Trigonal GaScO3 from first principles

This crystal was derived from InAlO3 (R3m; itself made from Al2O3 by substitution) by replacing Al by Sc, then replacing In by Ga.

How was it computed?
The geometry is from PBEsol (VASP, 520 eV cutoff) under symmetry constraints. Single-point runs followed with G0W0@PBEsol (VASP). Values from the machine-learned potential MACE-MPA-0 follow a separate relaxation.

Computing times, on virtual CPUs of a shared server
Method | k-points | One run
PBEsol (VASP) | 9×9×9 | 62 s on 1 CPU
mBJ (VASP) | 9×9×9 | 3.4 min on 1 CPU
HSE06 (VASP) | 5×5×5 | 7.6 min on 8 CPUs
G0W0@PBEsol (VASP) | 4×4×4 | 9.4 min on 8 CPUs
MACE-MPA-0 | n/a | under 1 s on 1 CPU
One run is the wall time to compute the 5-atom cell from scratch, at fixed geometry with those k-points, plus any analysis of its bands, orbitals and charges, which differs between methods.

The G0W0@PBEsol gap is rough, as its k-mesh is coarse.

What does the calculation predict?
Property | Method and value
Band gap (eV) | PBEsol gives 2.06, G0W0@PBEsol gives 3.46
Formation energy (eV/atom) | PBEsol gives −2.543, MACE-MPA-0 gives −2.611
Volume per atom (Å³) | PBEsol gives 11.57, MACE-MPA-0 gives 11.96
Mean static permittivity | PBEsol gives 36.2
Harmonic-mean electron mass (m_e) | PBEsol gives 0.279

In PBEsol the gap is direct; the valence edge is mainly O p; the conduction edge is mainly Ga s and O s. mBJ in the program VASP disagrees on the harmonic-mean electron mass, giving 0.405 m_e.

What is known of its stability?
At 0 K, PBEsol finds it unstable against strain.

Where are the atoms?
The crystal is trigonal (R3m). Its primitive cell in JSON:
{"lattice_angstrom": [[-3.3001, 0.0, 0.0], [1.6501, -2.858, 0.0], [1.6501, 0.9527, 6.1331]], "species": ["O", "O", "O", "Sc", "Ga"], "fractional": [[0.9404, 0.9702, 0.9106], [0.8441, 0.4221, 0.2662], [0.3788, 0.1894, 0.5682], [0.6151, 0.3075, 0.9226], [0.6156, 0.8078, 0.4234]]}